Relaxed structures: MgZnO2

The crystal structure of MgZnO2 was changed from Pmmn to P3m1 or R-3m. The composition was held, and the atoms and the lattice relaxed within each structure's symmetry.

MgZnO2 (Pmmn), relaxed in LDA+U (Quantum ESPRESSO):
{"group": "Pmmn", "origin": 2, "cell": {"a": 2.973, "b": 4.193, "c": 5.916}, "sites": [["Mg", "2a", 0.25, 0.25, 0.3734], ["O", "2b", 0.25, 0.75, 0.3813], ["O", "2b", 0.25, 0.75, 0.8714], ["Zn", "2a", 0.25, 0.25, 0.8731]]}

MgZnO2 (R-3m), relaxed in LDA+U (Quantum ESPRESSO):
{"group": "R-3m", "cell": {"a": 2.972, "c": 14.448}, "sites": [["Mg", "3a", 0, 0, 0], ["O", "6c", 0, 0, 0.2523], ["Zn", "3b", 0, 0, 0.5]]}
